YZr3 (Pmm2)

The starting structure is a calculated one from the Alexandria database (agm003165916).

Our DFT code relaxed the cell in r2SCAN, with our DFT code's soft PAW datasets, plane waves to 500 eV, Gaussian smearing of 0.1 eV. A copy was also relaxed with PBEsol (our DFT code).

Computing times, on virtual CPUs of a shared AMD EPYC server
Method | k-points | One run
r2SCAN (our DFT code) | 12×8×7 | 63 s on 1 CPU
PBEsol (our DFT code) | 12×8×7 | 48 s on 1 CPU
r2SCAN+D3(BJ) (our DFT code) | 12×8×7 | 46 s on 1 CPU
rMS-RPBEl (VASP) | 12×8×7 | not given
HSE06 (our DFT code) | 10×7×6 | 87 s on 4 CPUs
sX-LDA (VASP) | 10×6×6 | not given
One run is the wall time to compute the 4-atom cell from scratch, at fixed geometry with those k-points, plus any analysis of its bands, orbitals and charges, which differs between methods. sX-LDA (VASP) takes its exact exchange from every second k-point along each axis.

The plasma energy is the unscreened one, from the bands' slopes on the Fermi surface, which was sampled on a fine grid of its own, and not on the k-mesh. It is not the plasmon's energy, which is shifted by transitions between bands. Among metals that have been measured, Drude fits to optical data mostly come within 10% of such values for simple and noble metals. They are up to about 40% lower for transition metals and their compounds, and lower still for strongly correlated ones. The mean over directions is a root mean square. The resistivity is only the part that phonons cause in a perfect, ordered crystal, by the Boltzmann equation with harmonic phonons and no thermal expansion. In tests, half of 74 compounds measured 1.1 to 2 times r2SCAN's value, or 1.2 to 2.1 times PBEsol's, in part from their defects. A quarter measured more, carbides often several times as much, and a few about a third less than was computed. The mean over directions is the inverse of the mean conductivity, and is near a polycrystal's value.

data_YZr3
_symmetry_space_group_name_H-M 'Pmm2'
_symmetry_Int_Tables_number 25
_cell_length_a 3.331
_cell_length_b 5.224
_cell_length_c 5.825
_cell_angle_alpha 90
_cell_angle_beta 90
_cell_angle_gamma 90
loop_
_atom_site_label
_atom_site_fract_x
_atom_site_fract_y
_atom_site_fract_z
Y1 0 0 0.9997
Zr1 0 0.5 0.3388
Zr2 0.5 0 0.4989
Zr3 0.5 0.5 0.8108

At 0 K, r2SCAN finds no imaginary vibration in a supercell of 64 atoms. In r2SCAN it is unstable against its elements.

Formation energy (eV/atom): r2SCAN gives 0.063, PBEsol gives 0.059
Volume per atom (Å³): r2SCAN gives 25.34, PBEsol gives 24.11
Resistivity from phonons at 300 K (mean over directions), in μΩ cm: r2SCAN gives 59.2, PBEsol gives 55.2
Drude plasma energy (mean over directions), in eV: r2SCAN gives 2.92, PBEsol gives 3.07

It has no band gap in r2SCAN, and the states at the Fermi level are mainly Zr d. It has none in HSE06 or sX-LDA either.